Relaxed structures from a DFT study of interstitial Pd in Si2ON2 (Cmc21)

They can include metastable forms and reference structures, such as a clean host or a free molecule. Learned potentials proposed many of the starting structures, and made any amorphous part.

A periodic cell (N32O16PdSi32, charge +2), relaxed in r2SCAN:
81
Lattice="8.8846 -5.5009 0 -8.8846 -5.5009 0 0 -5.5009 -9.712" pbc="T T T"
O 0.063 -15.324 -9.451
O -0.009 -9.782 -9.454
O -4.468 -12.668 -9.398
O 4.373 -12.526 -9.439
Pd -0.391 -13.246 -9.163
N -2.226 -14.283 -8.96
N -6.955 -11.764 -8.958
N 1.688 -11.847 -8.985
N 6.907 -11.644 -8.951
N -6.343 -9.002 -8.956
N 2.512 -9.036 -8.97
N -2.554 -8.908 -8.956
N -1.846 -11.686 -8.949
Si -6.019 -9.131 -7.265
Si 2.928 -9.122 -7.304
Si -2.903 -9.021 -7.266
Si 6.101 -9.022 -7.251
Si 1.573 -6.39 -7.272
Si -1.566 -6.305 -7.267
Si 1.567 -11.859 -7.218
Si -1.581 -11.744 -7.176
O 4.538 -9.403 -7.231
O -0.009 -6.698 -7.06
O -4.448 -9.416 -7.005
O -0.014 -12.04 -6.853
N 2.471 -13.126 -6.523
N -2.512 -13.008 -6.51
N -6.95 -10.373 -6.531
N 2.053 -10.371 -6.524
N 7.019 -10.263 -6.533
N -1.958 -10.236 -6.513
N 2.526 -7.625 -6.54
N -2.544 -7.505 -6.534
Si 1.598 -10.208 -4.858
Si 2.87 -7.461 -4.856
Si -2.89 -7.376 -4.852
Si 1.576 -4.714 -4.851
Si -1.553 -10.115 -4.839
Si -6.021 -7.466 -4.843
Si 6 -7.377 -4.825
Si -1.546 -4.626 -4.841
O 0.031 -9.829 -4.645
O -4.463 -7.088 -4.598
O 4.428 -7.083 -4.589
O 0.022 -4.33 -4.573
N 1.911 -11.735 -4.106
N -1.95 -11.632 -4.098
N -6.354 -8.993 -4.103
N 2.535 -8.98 -4.107
N -2.481 -8.878 -4.093
N 6.399 -8.89 -4.095
N 1.905 -6.243 -4.112
N -1.959 -6.133 -4.11
Si -2.889 -9.052 -2.443
Si 2.878 -9.127 -2.439
Si -7.323 -6.384 -2.435
Si 1.548 -6.385 -2.443
Si -1.59 -6.291 -2.45
Si 7.307 -6.314 -2.435
Si 2.871 -3.64 -2.429
Si -2.881 -3.547 -2.429
O 4.45 -9.412 -2.157
O -0.036 -6.682 -2.158
O -0.018 -12.157 -2.149
O -4.435 -9.437 -2.148
N 1.977 -10.385 -1.677
N -1.922 -10.277 -1.684
N -6.403 -7.633 -1.673
N 2.454 -7.634 -1.671
N -2.57 -7.509 -1.701
N 6.345 -7.528 -1.666
N 1.94 -4.888 -1.669
N -1.941 -4.786 -1.667
Si -2.932 -7.352 -0.054
Si 2.838 -7.486 -0.011
Si -7.214 -4.758 -0.01
Si 1.527 -4.717 -0.017
Si 7.353 -4.72 -0.047
Si -1.566 -4.576 -0.017
Si 2.834 -2.012 -0.006
Si -2.938 -1.884 -0.002

A periodic cell (N32O16PdSi32, charge +2, atomic moments summing to 1.8 μB), relaxed in r2SCAN:
81
Lattice="8.8846 -5.5009 0 -8.8846 -5.5009 0 0 -5.5009 -9.712" pbc="T T T"
O -4.457 -12.6 -9.459
O 4.427 -12.609 -9.453
O -0.011 -9.845 -9.476
O -0.015 -15.308 -9.367
N -2.504 -14.431 -8.965
N 2.475 -14.436 -8.967
N -6.967 -11.699 -8.98
N -1.958 -11.681 -8.974
N 1.929 -11.687 -8.976
N 6.932 -11.69 -8.978
N -2.511 -8.936 -8.967
N 2.493 -8.942 -8.969
Si -1.601 -11.807 -7.307
Si 1.573 -11.812 -7.309
Si -5.976 -9.073 -7.315
Si -2.876 -9.092 -7.299
Si 2.851 -9.096 -7.299
Si 5.949 -9.067 -7.313
Si -1.585 -6.392 -7.319
Si 1.553 -6.396 -7.321
Pd -0.011 -14.645 -7.177
O -0.015 -12.203 -7.071
O -4.447 -9.464 -7.028
O 4.422 -9.462 -7.02
O -0.016 -6.709 -7.046
N -7.039 -10.299 -6.581
N 7.014 -10.293 -6.581
N -2.493 -13.087 -6.542
N 2.463 -13.093 -6.545
N -1.937 -10.315 -6.536
N 1.911 -10.321 -6.538
N -2.545 -7.566 -6.543
N 2.513 -7.571 -6.546
Si -1.578 -10.177 -4.855
Si 1.552 -10.182 -4.857
Si -6.026 -7.423 -4.859
Si -2.89 -7.436 -4.86
Si 2.861 -7.442 -4.863
Si 5.997 -7.419 -4.856
Si -1.607 -4.679 -4.829
Si 1.582 -4.684 -4.829
O -0.011 -4.275 -4.723
O -0.013 -9.847 -4.605
O -4.458 -7.088 -4.629
O 4.428 -7.089 -4.63
N -1.947 -11.695 -4.113
N 1.915 -11.702 -4.116
N -6.373 -8.95 -4.118
N -2.515 -8.94 -4.114
N 2.491 -8.946 -4.115
N 6.352 -8.944 -4.116
N -1.943 -6.191 -4.122
N 1.913 -6.199 -4.124
Si -2.878 -9.086 -2.441
Si 2.851 -9.092 -2.442
Si -7.336 -6.353 -2.441
Si -1.584 -6.338 -2.433
Si 1.557 -6.342 -2.435
Si 7.304 -6.349 -2.439
Si -2.905 -3.591 -2.43
Si 2.877 -3.595 -2.431
O -0.016 -12.19 -2.178
O -4.441 -9.43 -2.178
O 4.415 -9.436 -2.179
O -0.014 -6.664 -2.198
N -1.926 -10.321 -1.69
N 1.897 -10.326 -1.69
N -6.387 -7.58 -1.693
N -2.517 -7.574 -1.688
N 2.489 -7.579 -1.69
N 6.353 -7.575 -1.692
N -1.954 -4.822 -1.693
N 1.93 -4.828 -1.694
Si -2.89 -7.408 -0.024
Si 2.861 -7.415 -0.025
Si -7.306 -4.691 -0.025
Si -1.579 -4.667 -0.021
Si 1.556 -4.672 -0.022
Si 7.274 -4.685 -0.025
Si -2.893 -1.935 -0.021
Si 2.865 -1.939 -0.024

A periodic cell (N32O16PdSi32, charge +4), relaxed in r2SCAN:
81
Lattice="8.8846 -5.5009 0 -8.8846 -5.5009 0 0 -5.5009 -9.712" pbc="T T T"
Pd 0.008 -12.923 -9.559
O 0.003 -15.352 -9.508
O 0.002 -9.745 -9.485
O -4.412 -12.55 -9.446
O 4.419 -12.549 -9.447
N -2.426 -14.413 -8.959
N 2.433 -14.411 -8.958
N -6.929 -11.699 -8.952
N -1.762 -11.737 -9.001
N 1.768 -11.735 -9
N 6.934 -11.701 -8.952
N -2.548 -8.956 -8.971
N 2.55 -8.954 -8.97
Si -6.025 -9.084 -7.274
Si -2.89 -9.077 -7.29
Si 2.895 -9.076 -7.289
Si 6.03 -9.084 -7.276
Si -1.564 -6.339 -7.279
Si 1.568 -6.338 -7.28
Si -1.573 -11.826 -7.221
Si 1.577 -11.825 -7.22
O -4.458 -9.415 -7.068
O 4.463 -9.414 -7.07
O 0.002 -12.183 -7.002
O 0.002 -6.66 -7.038
N -2.52 -13.062 -6.538
N 2.524 -13.06 -6.539
N -6.957 -10.316 -6.535
N -1.953 -10.314 -6.539
N 1.958 -10.312 -6.539
N 6.96 -10.317 -6.534
N -2.499 -7.575 -6.533
N 2.504 -7.574 -6.533
Si -1.568 -10.172 -4.859
Si 1.572 -10.171 -4.859
Si -5.99 -7.418 -4.859
Si -2.866 -7.429 -4.863
Si 2.87 -7.43 -4.863
Si 5.996 -7.419 -4.859
Si -1.561 -4.664 -4.864
Si 1.567 -4.661 -4.864
O 0.002 -9.864 -4.626
O -4.427 -7.11 -4.587
O 4.432 -7.115 -4.586
O 0.003 -4.363 -4.578
N -1.956 -11.686 -4.111
N 1.96 -11.685 -4.111
N -6.387 -8.929 -4.107
N -2.482 -8.933 -4.104
N 2.484 -8.932 -4.103
N 6.394 -8.93 -4.107
N -1.942 -6.181 -4.107
N 1.948 -6.179 -4.107
Si -2.86 -9.102 -2.442
Si 2.864 -9.102 -2.442
Si 7.317 -6.35 -2.439
Si -7.312 -6.35 -2.439
Si -1.588 -6.314 -2.448
Si 1.592 -6.312 -2.448
Si -2.881 -3.573 -2.435
Si 2.886 -3.572 -2.436
O 0.003 -12.169 -2.207
O -4.43 -9.382 -2.178
O 4.434 -9.381 -2.179
O 0.003 -6.667 -2.14
N -1.955 -10.341 -1.681
N 1.96 -10.341 -1.681
N -6.378 -7.573 -1.67
N -2.446 -7.589 -1.665
N 2.45 -7.587 -1.665
N 6.384 -7.575 -1.67
N -1.955 -4.821 -1.681
N 1.957 -4.819 -1.681
Si -2.886 -7.437 -0.019
Si 2.892 -7.436 -0.019
Si -7.296 -4.722 -0.018
Si 7.301 -4.724 -0.017
Si -1.551 -4.599 -0.033
Si 1.555 -4.597 -0.034
Si -2.889 -1.922 -0.003
Si 2.895 -1.92 -0.003

A periodic cell (N32O16PdSi32), relaxed in r2SCAN:
81
Lattice="8.8846 -5.5009 0 -8.8846 -5.5009 0 0 -5.5009 -9.712" pbc="T T T"
Si -2.879 -12.897 -9.686
Si 2.864 -12.91 -9.695
Si -7.319 -10.155 -9.696
Si -1.555 -10.156 -9.696
Si 1.592 -10.156 -9.699
Si 7.304 -10.158 -9.699
Si -2.852 -7.41 -9.695
Si 2.89 -7.394 -9.688
O 0.018 -9.828 -9.451
O -0.008 -15.328 -9.448
O 4.449 -12.623 -9.433
O -4.437 -12.505 -9.388
N -2.475 -14.397 -8.913
N 2.494 -14.418 -8.941
N -6.955 -11.666 -8.945
N -1.919 -11.667 -8.944
N 1.936 -11.673 -8.938
N 6.961 -11.674 -8.936
N -2.484 -8.919 -8.94
N 2.484 -8.891 -8.911
Si -1.556 -11.806 -7.267
Si 1.583 -11.806 -7.262
Si -6.01 -9.059 -7.269
Si -2.864 -9.061 -7.268
Si -1.571 -6.307 -7.26
Si 1.567 -6.303 -7.268
Si 2.873 -9.042 -7.239
Si 6.024 -9.044 -7.239
O 0.014 -12.126 -7.007
O -4.438 -9.389 -7.022
O -0.002 -6.629 -7.008
O 4.449 -9.316 -6.944
N -2.473 -13.04 -6.497
N 2.513 -13.045 -6.519
N -6.947 -10.292 -6.517
N -1.93 -10.295 -6.516
N 1.968 -10.302 -6.505
N 6.93 -10.303 -6.504
N -2.5 -7.547 -6.518
N 2.488 -7.535 -6.5
Si -1.543 -10.15 -4.846
Si 1.601 -10.151 -4.834
Si -6.011 -7.406 -4.845
Si -2.86 -7.407 -4.843
Si 2.876 -7.388 -4.833
Si 6.022 -7.389 -4.831
Si -1.587 -4.652 -4.832
Si 1.555 -4.648 -4.846
O 0.029 -9.839 -4.6
O -4.435 -7.117 -4.592
O 4.449 -7.056 -4.594
O -0.016 -4.337 -4.597
N -1.927 -11.655 -4.083
N 1.977 -11.654 -4.077
N -6.436 -8.894 -4.095
N -2.436 -8.896 -4.093
N 2.513 -8.902 -4.078
N 6.383 -8.905 -4.078
N -1.964 -6.154 -4.077
N 1.941 -6.154 -4.084
O -4.436 -9.448 -2.379
Si -2.853 -9.066 -2.437
Si 2.875 -9.051 -2.404
Si -7.284 -6.314 -2.408
Si -1.589 -6.315 -2.407
Si 1.555 -6.307 -2.416
Si 7.342 -6.309 -2.415
Si -2.865 -3.551 -2.404
Si 2.865 -3.565 -2.438
O 0.028 -12.158 -2.168
O 4.447 -9.369 -2.151
O -0.016 -6.653 -2.167
N -1.898 -10.287 -1.679
N 1.949 -10.299 -1.656
N -6.337 -7.553 -1.655
N -2.535 -7.554 -1.654
N 2.494 -7.539 -1.655
N 6.402 -7.541 -1.655
N -1.941 -4.799 -1.655
N 1.91 -4.785 -1.678
Pd 4.444 -4.635 -0.017

A periodic cell (N32O16PdSi32, charge -2), relaxed in r2SCAN:
81
Lattice="8.8846 -5.5009 0 -8.8846 -5.5009 0 0 -5.5009 -9.712" pbc="T T T"
Si -1.381 -15.568 -9.639
Si 1.372 -15.565 -9.64
O -4.481 -12.537 -9.503
O 4.473 -12.535 -9.511
O -0.005 -9.866 -9.463
N -2.597 -14.42 -8.977
N 2.588 -14.416 -8.977
N -7.013 -11.684 -9.005
N -1.969 -11.677 -8.962
N 1.963 -11.673 -8.962
N 7.004 -11.688 -9.003
N -2.502 -8.919 -8.973
N 2.491 -8.916 -8.973
Pd -0.005 -15.193 -7.703
Si -1.586 -11.812 -7.293
Si 1.58 -11.807 -7.294
Si -5.985 -9.063 -7.3
Si 5.976 -9.064 -7.3
Si -2.843 -9.024 -7.292
Si 2.833 -9.018 -7.291
Si -1.464 -6.263 -7.336
Si 1.449 -6.258 -7.338
O -0.003 -12.129 -7.057
O -4.41 -9.354 -7.021
O 4.4 -9.348 -7.02
O -0.006 -6.916 -6.869
N -2.493 -7.517 -6.554
N 2.481 -7.511 -6.556
N -2.49 -13.059 -6.527
N 2.486 -13.054 -6.53
N -6.827 -10.327 -6.469
N -1.941 -10.297 -6.537
N 1.932 -10.293 -6.538
N 6.813 -10.332 -6.468
Si -1.58 -10.154 -4.856
Si 1.573 -10.151 -4.856
Si -6.032 -7.407 -4.854
Si -2.87 -7.411 -4.885
Si 2.862 -7.407 -4.888
Si 6.024 -7.408 -4.853
Si -1.604 -4.682 -4.84
Si 1.592 -4.679 -4.84
O -0.003 -9.84 -4.62
O -4.452 -7.107 -4.626
O 4.444 -7.103 -4.63
O -0.006 -4.393 -4.649
N -1.957 -11.66 -4.103
N 1.951 -11.657 -4.104
N -6.439 -8.902 -4.093
N -2.502 -8.917 -4.103
N 2.495 -8.912 -4.104
N 6.426 -8.905 -4.093
N -1.97 -6.18 -4.081
N 1.962 -6.176 -4.082
Si -2.893 -9.094 -2.413
Si 2.883 -9.091 -2.414
Si -7.296 -6.262 -2.406
Si -1.586 -6.343 -2.419
Si 1.575 -6.34 -2.42
Si 7.289 -6.265 -2.404
Si -2.834 -3.557 -2.429
Si 2.823 -3.554 -2.429
O -0.003 -12.052 -2.222
O -4.491 -9.346 -2.239
O 4.48 -9.341 -2.234
O -0.005 -6.638 -2.201
N -6.448 -7.575 -1.679
N -2.52 -7.566 -1.674
N 2.509 -7.563 -1.676
N 6.444 -7.58 -1.679
N -1.944 -4.823 -1.674
N 1.931 -4.82 -1.675
N -2.122 -10.364 -1.62
N 2.11 -10.36 -1.622
O -0.005 -9.491 -0.731
Si -2.916 -7.419 -0.007
Si 2.907 -7.416 -0.01
Si -1.586 -4.667 -0.001
Si 1.576 -4.664 -0.002
Si -2.836 -1.883 -0.02
Si 2.829 -1.881 -0.02

A periodic cell (N32O16PdSi32, charge -4), relaxed in r2SCAN:
81
Lattice="8.8846 -5.5009 0 -8.8846 -5.5009 0 0 -5.5009 -9.712" pbc="T T T"
Si -2.912 -12.914 -9.687
Si -1.579 -10.147 -9.673
Si 2.813 -7.505 -9.701
Si -1.349 -15.582 -9.617
Si 1.578 -10.316 -9.601
Si -7.416 -10.168 -9.644
O -4.496 -12.603 -9.504
O 4.45 -12.514 -9.501
O 0.002 -9.886 -9.433
N -2.532 -14.402 -8.96
N 1.794 -11.911 -8.998
N 7.011 -11.683 -9.011
N -6.146 -9.059 -9.012
N -2.5 -8.889 -8.952
N 1.863 -6.287 -8.982
N -2.018 -11.639 -8.916
N 2.528 -9.033 -8.942
Pd 0.082 -15.09 -7.732
Si 1.004 -12.796 -7.592
Si -1.298 -6.157 -7.372
Si -5.978 -9.133 -7.283
Si 6.029 -9.03 -7.277
Si -2.844 -8.935 -7.257
Si 1.483 -6.347 -7.299
Si -1.649 -11.718 -7.229
Si 2.86 -9.114 -7.227
O -4.396 -9.307 -6.98
O 4.474 -9.33 -7.046
O -0.078 -11.777 -6.874
O 0.036 -7.015 -6.817
N -2.46 -7.434 -6.553
N 2.417 -13.159 -6.538
N -2.516 -13.006 -6.498
N -6.785 -10.422 -6.454
N 2.031 -10.29 -6.481
N -2.029 -10.224 -6.477
N 2.564 -7.534 -6.545
N 6.871 -10.281 -6.447
Si 1.588 -10.209 -4.923
Si 2.872 -7.48 -4.865
Si -6.073 -7.427 -4.906
Si -2.88 -7.367 -4.898
Si -1.566 -10.109 -4.828
Si 6.03 -7.387 -4.822
Si -1.571 -4.662 -4.827
Si 1.632 -4.735 -4.829
O -4.477 -7.126 -4.666
O 0.006 -9.852 -4.571
O 4.451 -7.158 -4.552
O 0.032 -4.454 -4.614
N 1.925 -11.717 -4.089
N -1.984 -11.616 -4.074
N 2.484 -8.963 -4.067
N -6.42 -8.95 -4.077
N -2.482 -8.859 -4.073
N 6.501 -8.867 -4.062
N 1.987 -6.227 -4.053
N -2.005 -6.136 -4.051
Si 2.906 -9.163 -2.422
Si -2.888 -9.061 -2.397
Si 1.6 -6.402 -2.39
Si -7.293 -6.328 -2.409
Si -1.576 -6.324 -2.403
Si 7.286 -6.242 -2.387
Si 2.811 -3.618 -2.404
Si -2.806 -3.545 -2.414
O 4.518 -9.394 -2.254
O -0.015 -12.076 -2.205
O -4.48 -9.339 -2.219
O -0.002 -6.671 -2.213
N 2.529 -7.649 -1.677
N 6.417 -7.554 -1.665
N 2.179 -10.455 -1.612
N -2.1 -10.326 -1.609
N -6.493 -7.656 -1.649
N -2.516 -7.535 -1.645
N 1.966 -4.905 -1.609
N -1.904 -4.799 -1.645
O 0.065 -9.64 -0.716
Si 2.906 -7.502 -0.005
Si -2.855 -1.861 0

A periodic cell (N32O16PdSi32, charge -3, atomic moments summing to 0.6 μB), relaxed in r2SCAN:
81
Lattice="8.8846 -5.5009 0 -8.8846 -5.5009 0 0 -5.5009 -9.712" pbc="T T T"
Si -1.398 -15.556 -9.662
Si -2.939 -12.894 -9.704
Si -7.388 -10.142 -9.651
Si -1.57 -10.148 -9.683
Si 2.794 -7.492 -9.692
Si 1.581 -10.31 -9.604
O -4.518 -12.575 -9.495
O 4.476 -12.496 -9.493
O 0.007 -9.887 -9.422
N -2.569 -14.398 -8.99
N 1.816 -11.904 -8.997
N 7.032 -11.657 -8.982
N -6.122 -9.052 -9.019
N -2.487 -8.88 -8.95
N 1.846 -6.26 -8.952
N -2.027 -11.636 -8.927
N 2.529 -9.027 -8.931
Pd 0.038 -14.924 -7.712
Si 1.029 -12.761 -7.603
Si -5.995 -9.14 -7.29
Si -2.868 -8.979 -7.269
Si 6.042 -9.028 -7.299
Si 1.577 -6.386 -7.265
Si -1.459 -6.257 -7.312
Si -1.648 -11.727 -7.245
Si 2.883 -9.158 -7.224
O 4.499 -9.375 -7.032
O -4.413 -9.327 -6.978
O -0.074 -11.765 -6.898
O 0.03 -6.805 -6.87
N 2.407 -13.172 -6.538
N -2.515 -13.015 -6.511
N -6.798 -10.436 -6.463
N 2.046 -10.322 -6.474
N 6.954 -10.278 -6.495
N -2.034 -10.237 -6.482
N 2.571 -7.58 -6.522
N -2.484 -7.472 -6.538
Si 1.59 -10.219 -4.918
Si -6.088 -7.434 -4.902
Si -2.901 -7.384 -4.868
Si -1.565 -10.118 -4.835
Si 2.885 -7.497 -4.838
Si 6.037 -7.394 -4.832
Si -1.549 -4.665 -4.832
Si 1.637 -4.745 -4.825
O -4.489 -7.126 -4.671
O 0.006 -9.839 -4.59
O 4.461 -7.161 -4.551
O 0.042 -4.462 -4.593
N 1.914 -11.725 -4.083
N -1.973 -11.625 -4.082
N -6.417 -8.957 -4.076
N 2.492 -8.98 -4.058
N -2.492 -8.874 -4.074
N 6.499 -8.881 -4.08
N 1.991 -6.239 -4.054
N -2.002 -6.143 -4.069
Si 2.92 -9.166 -2.414
Si -2.907 -9.06 -2.399
Si 1.6 -6.407 -2.388
Si -7.297 -6.326 -2.404
Si -1.571 -6.327 -2.411
Si 7.292 -6.244 -2.399
Si 2.8 -3.617 -2.398
Si -2.797 -3.548 -2.421
O -0.016 -12.06 -2.193
O 4.53 -9.395 -2.245
O -4.492 -9.338 -2.207
O -0.002 -6.692 -2.218
N 2.544 -7.646 -1.675
N 6.433 -7.553 -1.666
N -2.534 -7.529 -1.658
N -1.888 -4.798 -1.657
N 2.179 -10.451 -1.603
N -2.107 -10.328 -1.616
N -6.51 -7.656 -1.635
N 1.958 -4.906 -1.609
O 0.059 -9.671 -0.673
Si 2.932 -7.49 -0.009
Si -2.834 -1.854 -0.005

A periodic cell (N32O16PdSi32, charge -1, atomic moments summing to 0.7 μB), relaxed in r2SCAN:
81
Lattice="8.8846 -5.5009 0 -8.8846 -5.5009 0 0 -5.5009 -9.712" pbc="T T T"
Si -7.413 -10.086 -9.686
Si 7.405 -10.088 -9.684
O -4.491 -12.533 -9.499
O 4.482 -12.531 -9.503
O -0.005 -9.866 -9.456
N -2.598 -14.416 -8.981
N 2.589 -14.415 -8.981
N -7.023 -11.676 -8.992
N -1.975 -11.675 -8.964
N 1.966 -11.674 -8.964
N 7.014 -11.678 -8.991
N -2.5 -8.917 -8.971
N 2.489 -8.915 -8.971
Pd -0.004 -15.105 -7.677
Si -1.586 -11.81 -7.296
Si 1.577 -11.808 -7.296
Si -5.992 -9.059 -7.298
Si 5.983 -9.06 -7.298
Si -2.858 -9.042 -7.293
Si 2.848 -9.04 -7.293
Si -1.509 -6.297 -7.314
Si 1.497 -6.295 -7.315
O -0.004 -12.133 -7.065
O -4.424 -9.378 -7.019
O 4.414 -9.376 -7.019
O -0.005 -6.837 -6.899
N -2.51 -7.529 -6.551
N 2.5 -7.526 -6.552
N -2.496 -13.056 -6.534
N 2.489 -13.054 -6.534
N -6.889 -10.315 -6.498
N -1.94 -10.297 -6.538
N 1.931 -10.296 -6.539
N 6.879 -10.317 -6.498
Si -1.578 -10.154 -4.859
Si 1.57 -10.152 -4.86
Si -6.032 -7.406 -4.858
Si -2.88 -7.412 -4.876
Si 2.871 -7.41 -4.877
Si 6.024 -7.407 -4.858
Si -1.591 -4.676 -4.839
Si 1.581 -4.674 -4.839
O -0.004 -9.831 -4.618
O -4.456 -7.099 -4.621
O 4.448 -7.098 -4.623
O -0.005 -4.385 -4.609
N -1.951 -11.662 -4.107
N 1.944 -11.66 -4.108
N -6.427 -8.907 -4.102
N -2.507 -8.919 -4.106
N 2.499 -8.917 -4.107
N 6.416 -8.909 -4.102
N -1.969 -6.177 -4.093
N 1.961 -6.176 -4.093
Si -2.905 -9.082 -2.425
Si 2.895 -9.08 -2.425
Si -7.3 -6.274 -2.419
Si -1.582 -6.34 -2.427
Si 1.572 -6.338 -2.428
Si 7.292 -6.275 -2.418
Si -2.832 -3.559 -2.433
Si 2.822 -3.558 -2.433
O -0.004 -12.041 -2.208
O -4.492 -9.351 -2.225
O 4.482 -9.349 -2.223
O -0.005 -6.657 -2.208
N -6.451 -7.575 -1.678
N -2.524 -7.561 -1.679
N 2.513 -7.56 -1.68
N 6.444 -7.577 -1.678
N -1.936 -4.821 -1.678
N 1.924 -4.819 -1.678
N -2.103 -10.351 -1.64
N 2.093 -10.35 -1.642
O -0.004 -9.537 -0.541
Si -2.924 -7.404 -0.014
Si 2.914 -7.403 -0.016
Si -1.583 -4.668 -0.003
Si 1.572 -4.666 -0.003
Si -2.832 -1.889 -0.019
Si 2.823 -1.888 -0.019

A periodic cell (N32O16PdSi32, charge +1, atomic moments summing to 1 μB), relaxed in r2SCAN:
81
Lattice="8.8846 -5.5009 0 -8.8846 -5.5009 0 0 -5.5009 -9.712" pbc="T T T"
O 0.047 -15.429 -9.466
O 4.391 -12.55 -9.453
O -0.01 -9.8 -9.457
O -4.45 -12.647 -9.425
Pd -0.266 -13.184 -9.27
N 2.515 -14.486 -8.958
N -2.348 -14.362 -8.955
N 1.787 -11.782 -8.965
N 2.52 -9.009 -8.959
N -2.54 -8.903 -8.954
N -6.927 -11.753 -8.949
N 6.902 -11.662 -8.947
N -1.918 -11.646 -8.942
Si -6.028 -9.116 -7.271
Si 2.913 -9.11 -7.287
Si -2.898 -9.038 -7.271
Si 6.072 -9.046 -7.273
Si 1.572 -6.378 -7.276
Si -1.574 -6.314 -7.275
Si -1.586 -11.766 -7.219
Si 1.564 -11.842 -7.229
O 4.503 -9.404 -7.124
O -0.009 -6.689 -7.062
O -4.456 -9.404 -7.018
O -0.014 -12.031 -6.866
N 2.466 -13.112 -6.523
N -2.504 -13.032 -6.52
N -6.95 -10.362 -6.53
N 2.023 -10.353 -6.515
N -1.968 -10.26 -6.512
N 6.993 -10.284 -6.531
N 2.509 -7.612 -6.528
N -2.531 -7.527 -6.527
Si 1.587 -10.197 -4.851
Si 2.874 -7.453 -4.853
Si -2.887 -7.392 -4.851
Si 1.574 -4.705 -4.853
Si -1.562 -10.133 -4.845
Si -6.026 -7.457 -4.848
Si 6.011 -7.392 -4.841
Si -1.558 -4.644 -4.848
O 0.019 -9.832 -4.632
O -4.463 -7.098 -4.605
O 4.437 -7.094 -4.598
O 0.014 -4.349 -4.582
N 1.921 -11.722 -4.102
N -1.95 -11.647 -4.097
N -6.37 -8.976 -4.1
N 2.521 -8.967 -4.098
N -2.486 -8.894 -4.091
N 6.402 -8.901 -4.097
N 1.929 -6.223 -4.106
N -1.969 -6.145 -4.104
Si -2.88 -9.059 -2.433
Si 2.878 -9.115 -2.43
Si -7.317 -6.374 -2.43
Si 1.558 -6.367 -2.44
Si -1.593 -6.299 -2.442
Si 7.31 -6.314 -2.431
Si -2.872 -3.551 -2.43
Si 2.872 -3.625 -2.427
O -0.011 -12.161 -2.163
O -4.437 -9.433 -2.165
O 4.452 -9.402 -2.166
O -0.026 -6.67 -2.193
N 1.979 -10.374 -1.674
N -1.927 -10.29 -1.679
N -6.397 -7.62 -1.669
N 2.461 -7.616 -1.667
N -2.548 -7.526 -1.688
N 6.358 -7.536 -1.669
N 1.942 -4.869 -1.665
N -1.937 -4.789 -1.669
Si 2.845 -7.466 -0.003
Si -2.892 -7.387 -0.019
Si -7.242 -4.758 -0.006
Si 1.543 -4.698 -0.004
Si 7.327 -4.707 -0.021
Si -1.581 -4.601 -0.004
Si 2.865 -1.991 -0.001
Si -2.919 -1.891 -0.001

A periodic cell (N32O16PdSi32, charge +2), relaxed in r2SCAN:
81
Lattice="8.8846 -5.5009 0 -8.8846 -5.5009 0 0 -5.5009 -9.712" pbc="T T T"
Si -2.897 -12.902 -9.699
Si -7.375 -10.223 -9.692
Si -1.546 -10.222 -9.691
Si 1.611 -10.144 -9.702
Si 7.237 -10.144 -9.702
Si 2.861 -7.401 -9.701
O 4.424 -12.835 -9.523
O -0.076 -15.543 -9.403
O -4.46 -12.603 -9.44
O 0.04 -10.041 -9.398
N -2.483 -14.389 -8.921
N 2.339 -14.429 -8.904
N -6.923 -11.679 -8.923
N -1.999 -11.677 -8.923
N -2.374 -8.926 -8.902
N 2.448 -8.889 -8.924
N 2.248 -11.594 -8.846
N 6.597 -11.593 -8.844
Pd 4.423 -11.185 -8.49
Si -1.578 -11.824 -7.269
Si 2.795 -9.039 -7.253
Si 6.056 -9.038 -7.251
Si 1.54 -6.324 -7.27
O 0.019 -12.164 -7.154
Si 1.598 -11.828 -7.203
O 4.425 -9.488 -7.185
Si -6.054 -9.099 -7.248
Si -2.868 -9.099 -7.246
O -0.057 -6.665 -7.157
Si -1.635 -6.327 -7.201
O -4.46 -9.416 -7.146
N -2.508 -13.056 -6.484
N 2.506 -13.082 -6.48
N -6.98 -10.328 -6.492
N -1.942 -10.328 -6.49
N 1.936 -10.308 -6.481
N 6.912 -10.308 -6.479
N -2.542 -7.581 -6.478
N 2.473 -7.556 -6.488
Si -1.582 -10.167 -4.817
Si 1.553 -10.165 -4.804
Si -6.024 -7.428 -4.802
Si -2.897 -7.427 -4.8
Si 2.852 -7.411 -4.811
Si 5.997 -7.409 -4.808
Si -1.589 -4.664 -4.802
Si 1.546 -4.668 -4.818
O -0.014 -9.827 -4.565
O 4.424 -7.075 -4.587
O -0.021 -4.327 -4.565
O -4.461 -7.08 -4.545
N -1.941 -11.684 -4.07
N 1.913 -11.688 -4.076
N -6.39 -8.944 -4.071
N -2.532 -8.944 -4.069
N 2.506 -8.936 -4.073
N 6.345 -8.935 -4.071
N -1.95 -6.186 -4.074
N 1.905 -6.186 -4.072
Si -2.902 -9.08 -2.402
Si 2.849 -9.098 -2.404
Si -7.328 -6.338 -2.404
Si -1.593 -6.339 -2.402
Si 1.528 -6.321 -2.413
Si 7.32 -6.321 -2.411
Si -2.884 -3.596 -2.403
Si 2.863 -3.581 -2.404
O -0.009 -12.152 -2.122
O -4.462 -9.42 -2.119
O 4.425 -9.364 -2.104
O -0.027 -6.655 -2.123
N -6.398 -7.573 -1.653
N -2.523 -7.572 -1.651
N 2.426 -7.584 -1.654
N 6.423 -7.585 -1.653
N -1.983 -10.33 -1.644
N 1.916 -10.324 -1.643
N -1.951 -4.823 -1.642
N 1.943 -4.829 -1.645
Si 2.774 -7.529 -0.017
Si -2.809 -2.026 -0.016
